Relaxed structures from a DFT study of C on O's site in MgO (Fm-3m)

They can include metastable forms, forms that only their symmetry keeps from distorting, and reference structures, such as a clean host or a free molecule. Many lattices were held, and may come from another functional.

A supercell with the defect (1 C, 32 Mg and 31 O atoms, charge -2), relaxed in r2SCAN:
64
Lattice="0 8.3859 0 -8.3859 0 0 0 0 8.3859" pbc="T T T"
Mg -8.375 0.011 0.011
Mg -4.204 0.011 0.011
Mg -6.29 2.097 0.045
Mg -8.375 4.182 0.011
Mg -4.204 4.182 0.011
Mg -2.097 6.29 0.004
Mg -6.29 0.045 2.096
Mg -8.342 2.097 2.096
C -6.29 2.097 2.096
Mg -4.238 2.097 2.097
O -2.097 2.097 2.096
Mg -6.29 4.148 2.097
Mg -2.097 4.201 2.097
O -4.122 4.264 2.097
O -0.072 4.264 2.096
O -6.29 6.29 2.096
Mg -4.185 6.29 2.096
O -2.097 6.29 2.096
Mg -0.008 6.29 2.096
O -4.122 8.315 2.096
O -0.072 8.315 2.096
Mg -2.097 8.378 2.096
Mg -6.29 2.097 4.148
Mg -8.375 0.011 4.182
Mg -4.204 0.011 4.182
Mg -2.097 2.097 4.201
Mg -8.375 4.182 4.182
Mg -4.204 4.182 4.182
O -2.097 4.205 4.205
Mg -6.29 6.29 4.201
O -4.181 6.29 4.205
Mg -2.097 6.29 4.189
O -0.012 6.29 4.205
O -2.097 8.374 4.205
O -4.122 2.097 4.264
O -0.072 2.097 4.264
O -6.29 4.265 4.264
O -6.29 8.315 4.264
Mg -2.097 0.004 6.289
O -6.29 2.097 6.289
Mg -4.185 2.097 6.289
O -2.097 2.097 6.289
Mg -0.008 2.097 6.29
Mg -6.29 4.201 6.289
O -4.181 4.205 6.289
Mg -2.097 4.189 6.289
O -0.012 4.205 6.289
Mg -8.382 6.29 6.289
O -6.29 6.29 6.289
Mg -4.197 6.29 6.289
O -2.097 6.29 6.289
Mg -6.29 8.378 6.29
O -4.181 8.374 6.289
O -0.012 8.374 6.289
O -4.122 2.097 8.315
O -0.072 2.097 8.315
O -6.29 4.264 8.315
O -6.29 8.315 8.315
Mg -2.097 2.097 8.378
O -2.097 4.205 8.374
Mg -6.29 6.289 8.378
O -4.181 6.29 8.374
O -0.012 6.29 8.374
O -2.097 8.374 8.374

A supercell with the defect (1 C, 108 Mg and 107 O atoms, charge -2), relaxed in r2SCAN:
216
Lattice="0 12.5789 0 -12.5789 0 0 0 0 12.5789" pbc="T T T"
Mg -12.563 0.016 0.016
Mg -8.402 0.016 0.016
Mg -10.483 2.096 0.045
Mg -12.563 4.177 0.016
Mg -8.402 4.177 0.017
Mg -6.291 6.288 0.001
Mg -2.095 6.288 0.001
Mg -4.193 8.386 -0.001
Mg -6.291 10.484 0.001
Mg -2.095 10.484 0.001
Mg -10.483 0.045 2.096
Mg -12.535 2.097 2.096
C -10.483 2.097 2.096
Mg -8.431 2.097 2.096
O -6.273 2.097 2.097
Mg -4.193 2.097 2.096
O -2.113 2.097 2.096
Mg -10.483 4.148 2.097
Mg -6.285 4.197 2.097
O -4.193 4.2 2.097
Mg -2.101 4.197 2.097
O -8.304 4.275 2.097
O -0.082 4.275 2.097
O -10.482 6.305 2.097
Mg -8.382 6.293 2.097
O -6.267 6.312 2.097
Mg -4.193 6.296 2.097
O -2.119 6.312 2.097
Mg -0.004 6.293 2.097
Mg -10.482 8.386 2.096
O -8.379 8.386 2.097
Mg -6.283 8.386 2.096
O -4.193 8.386 2.096
Mg -2.103 8.386 2.096
O -0.007 8.386 2.096
O -10.483 10.466 2.096
Mg -8.382 10.479 2.096
O -6.267 10.46 2.096
Mg -4.193 10.476 2.096
O -2.119 10.46 2.096
Mg -0.004 10.479 2.096
O -8.304 12.497 2.096
O -0.082 12.497 2.096
Mg -6.286 12.575 2.096
O -4.193 12.572 2.096
Mg -2.101 12.575 2.096
Mg -10.483 2.097 4.148
Mg -12.563 0.016 4.177
Mg -8.402 0.016 4.177
Mg -6.286 2.097 4.197
O -4.193 2.097 4.2
Mg -2.1 2.097 4.197
Mg -12.563 4.177 4.177
Mg -8.402 4.177 4.177
O -6.27 4.205 4.204
Mg -4.193 4.197 4.197
O -2.116 4.204 4.204
Mg -10.482 6.293 4.197
O -8.374 6.309 4.204
Mg -6.291 6.288 4.192
O -4.193 6.296 4.199
Mg -2.095 6.288 4.192
O -0.011 6.308 4.204
O -10.483 8.386 4.2
Mg -8.382 8.386 4.196
O -6.283 8.386 4.199
Mg -4.193 8.386 4.194
O -2.103 8.386 4.199
Mg -0.004 8.386 4.196
Mg -10.483 10.479 4.197
O -8.375 10.463 4.204
Mg -6.291 10.484 4.192
O -4.193 10.476 4.199
Mg -2.095 10.484 4.192
O -0.011 10.463 4.204
O -6.271 12.568 4.204
Mg -4.193 12.576 4.196
O -2.116 12.568 4.204
O -8.304 2.097 4.275
O -0.082 2.097 4.275
O -10.482 4.275 4.275
O -10.483 12.497 4.275
Mg -6.291 0.001 6.288
Mg -2.095 0.001 6.288
O -10.482 2.097 6.305
Mg -8.382 2.097 6.293
O -6.267 2.097 6.312
Mg -4.193 2.097 6.296
O -2.119 2.097 6.312
Mg -0.004 2.097 6.293
Mg -10.482 4.197 6.293
O -8.374 4.205 6.308
Mg -6.291 4.192 6.288
O -4.193 4.199 6.296
Mg -2.095 4.192 6.288
O -0.011 4.204 6.309
O -10.482 6.312 6.312
Mg -8.387 6.288 6.288
O -6.284 6.295 6.295
Mg -4.193 6.29 6.29
O -2.102 6.295 6.295
Mg 0.001 6.288 6.288
Mg -10.482 8.386 6.296
O -8.38 8.386 6.296
Mg -6.289 8.386 6.289
O -4.193 8.386 6.294
Mg -2.097 8.386 6.289
O -0.006 8.386 6.296
O -10.483 10.46 6.312
Mg -8.387 10.484 6.288
O -6.284 10.477 6.295
Mg -4.193 10.483 6.289
O -2.102 10.477 6.295
Mg 0.001 10.484 6.288
Mg -10.482 12.575 6.293
O -8.375 12.568 6.308
O -4.193 12.573 6.296
O -0.011 12.568 6.308
Mg -4.193 -0.001 8.386
Mg -10.482 2.097 8.386
O -8.379 2.097 8.386
Mg -6.283 2.097 8.386
O -4.193 2.097 8.386
Mg -2.103 2.097 8.386
O -0.007 2.097 8.386
O -10.482 4.2 8.386
Mg -8.382 4.197 8.386
O -6.283 4.199 8.386
Mg -4.193 4.194 8.386
O -2.103 4.199 8.386
Mg -0.004 4.196 8.386
Mg -10.482 6.296 8.386
O -8.38 6.296 8.386
Mg -6.289 6.29 8.386
O -4.193 6.294 8.386
Mg -2.097 6.29 8.386
O -0.006 6.296 8.386
O -10.482 8.386 8.386
Mg -8.385 8.386 8.386
O -6.285 8.386 8.386
Mg -4.193 8.386 8.386
O -2.101 8.386 8.386
Mg -0.001 8.386 8.386
Mg -10.483 10.476 8.386
O -8.38 10.476 8.386
Mg -6.289 10.482 8.386
O -4.193 10.478 8.386
Mg -2.097 10.482 8.386
O -0.006 10.476 8.386
O -10.482 12.572 8.386
Mg -8.383 12.576 8.386
O -6.283 12.573 8.386
O -2.104 12.573 8.386
Mg -0.004 12.575 8.386
Mg -6.291 0.001 10.484
Mg -2.095 0.001 10.484
O -10.483 2.096 10.467
Mg -8.382 2.097 10.479
O -6.267 2.097 10.46
Mg -4.193 2.096 10.476
O -2.119 2.096 10.46
Mg -0.004 2.096 10.478
Mg -10.482 4.197 10.479
O -8.374 4.204 10.464
Mg -6.291 4.192 10.484
O -4.193 4.199 10.476
Mg -2.095 4.192 10.484
O -0.012 4.204 10.463
O -10.482 6.312 10.46
Mg -8.387 6.288 10.484
O -6.284 6.295 10.477
Mg -4.193 6.289 10.482
O -2.102 6.295 10.477
Mg 0.001 6.288 10.484
Mg -10.482 8.386 10.476
O -8.38 8.386 10.476
Mg -6.289 8.386 10.482
O -4.193 8.386 10.478
Mg -2.097 8.386 10.482
O -0.006 8.386 10.475
O -10.483 10.46 10.46
Mg -8.387 10.484 10.484
O -6.284 10.477 10.477
Mg -4.193 10.482 10.482
O -2.102 10.477 10.477
Mg 0.001 10.484 10.484
Mg -10.483 12.575 10.478
O -8.375 12.567 10.463
O -4.193 12.573 10.475
O -0.012 12.567 10.463
O -8.304 2.097 12.497
O -0.082 2.096 12.497
O -10.482 4.275 12.497
O -10.483 12.497 12.497
Mg -6.286 2.097 12.575
O -4.193 2.096 12.572
Mg -2.101 2.096 12.575
O -6.27 4.204 12.568
Mg -4.193 4.196 12.575
O -2.116 4.204 12.567
Mg -10.482 6.293 12.575
O -8.374 6.308 12.568
O -4.193 6.296 12.573
O -0.012 6.308 12.567
O -10.483 8.386 12.572
Mg -8.382 8.386 12.575
O -6.283 8.386 12.573
O -2.104 8.386 12.573
Mg -0.004 8.386 12.575
Mg -10.483 10.478 12.575
O -8.375 10.463 12.567
O -4.193 10.475 12.573
O -0.012 10.463 12.567
O -6.27 12.567 12.567
Mg -4.193 12.575 12.575
O -2.116 12.567 12.567

A supercell with the defect (1 C, 32 Mg and 31 O atoms, charge -2), relaxed in HSE06 with r2SCAN's correction to the forces for the k-mesh:
64
Lattice="0 8.3936 0 -8.3936 0 0 0 0 8.3936" pbc="T T T"
Mg -8.383 0.011 0.011
Mg -4.208 0.011 0.011
Mg -6.295 2.099 0.045
Mg -8.383 4.186 0.011
Mg -4.208 4.186 0.011
Mg -2.099 6.295 0.004
Mg -6.296 0.046 2.098
Mg -8.348 2.099 2.098
C -6.295 2.099 2.098
Mg -4.242 2.099 2.099
O -2.099 2.099 2.098
Mg -6.295 4.152 2.098
Mg -2.099 4.205 2.098
O -4.125 4.269 2.098
O -0.072 4.269 2.098
O -6.295 6.295 2.098
Mg -4.189 6.295 2.098
O -2.099 6.295 2.098
Mg -0.008 6.295 2.098
O -4.125 8.322 2.098
O -0.073 8.321 2.098
Mg -2.099 8.386 2.098
Mg -8.383 0.011 4.186
Mg -4.208 0.011 4.186
Mg -6.296 2.098 4.151
Mg -2.099 2.099 4.205
Mg -8.383 4.186 4.186
Mg -4.208 4.186 4.186
O -2.099 4.209 4.209
Mg -6.296 6.295 4.205
O -4.185 6.295 4.209
Mg -2.099 6.295 4.193
O -0.013 6.295 4.209
O -2.099 8.382 4.209
O -4.125 2.099 4.269
O -0.073 2.099 4.269
O -6.296 4.269 4.269
O -6.296 8.322 4.269
Mg -2.099 0.004 6.295
O -6.295 2.099 6.295
Mg -4.189 2.099 6.295
O -2.099 2.099 6.295
Mg -0.008 2.099 6.295
Mg -6.295 4.205 6.295
O -4.185 4.209 6.295
Mg -2.099 4.193 6.295
O -0.013 4.209 6.295
Mg -8.39 6.295 6.295
O -6.296 6.295 6.295
Mg -4.201 6.295 6.295
O -2.099 6.295 6.295
Mg -6.296 8.386 6.295
O -4.185 8.382 6.295
O -0.013 8.382 6.295
O -4.125 2.099 8.321
O -0.073 2.099 8.322
O -6.295 4.269 8.321
O -6.295 8.322 8.322
Mg -2.099 2.099 8.385
O -2.099 4.209 8.381
Mg -6.295 6.295 8.385
O -4.185 6.295 8.381
O -0.013 6.295 8.381
O -2.099 8.382 8.381

A supercell with the defect (1 C, 32 Mg and 31 O atoms, charge -2), relaxed in PBEsol with r2SCAN's correction to the forces for the k-mesh:
64
Lattice="0 8.4158 0 -8.4158 0 0 0 0 8.4158" pbc="T T T"
Mg -8.405 0.011 0.011
Mg -4.219 0.011 0.011
Mg -6.312 2.104 0.044
Mg -8.405 4.197 0.011
Mg -4.219 4.197 0.011
Mg -2.104 6.312 0.004
Mg -6.312 0.044 2.103
Mg -8.372 2.105 2.103
C -6.312 2.104 2.104
Mg -4.252 2.104 2.104
O -2.104 2.104 2.104
Mg -6.312 4.164 2.104
Mg -2.104 4.216 2.104
O -4.137 4.279 2.104
O -0.072 4.28 2.104
O -6.312 6.312 2.104
Mg -4.2 6.312 2.104
O -2.104 6.312 2.104
Mg -0.009 6.312 2.104
O -4.136 8.344 2.104
O -0.072 8.345 2.104
Mg -2.104 8.408 2.104
Mg -8.405 0.011 4.197
Mg -4.219 0.011 4.197
Mg -6.312 2.104 4.164
Mg -2.104 2.104 4.216
Mg -8.405 4.197 4.197
Mg -4.219 4.197 4.197
O -2.104 4.22 4.22
Mg -6.312 6.312 4.216
O -4.196 6.312 4.22
Mg -2.104 6.312 4.204
O -0.012 6.312 4.22
O -2.104 8.404 4.22
O -4.136 2.104 4.28
O -0.071 2.104 4.279
O -6.312 4.28 4.28
O -6.312 8.345 4.279
Mg -2.104 0.004 6.312
O -6.312 2.104 6.312
Mg -4.2 2.104 6.312
O -2.104 2.104 6.312
Mg -0.009 2.104 6.312
Mg -6.312 4.216 6.312
O -4.196 4.22 6.312
Mg -2.104 4.204 6.312
O -0.012 4.22 6.312
Mg -8.412 6.312 6.312
O -6.312 6.312 6.312
Mg -4.212 6.312 6.312
O -2.104 6.312 6.312
Mg -6.312 8.408 6.312
O -4.196 8.404 6.312
O -0.012 8.404 6.312
O -4.137 2.104 8.344
O -0.072 2.104 8.344
O -6.312 4.279 8.344
O -6.312 8.344 8.344
Mg -2.104 2.104 8.408
O -2.104 4.22 8.404
Mg -6.312 6.312 8.408
O -4.196 6.312 8.404
O -0.012 6.312 8.404
O -2.104 8.404 8.404
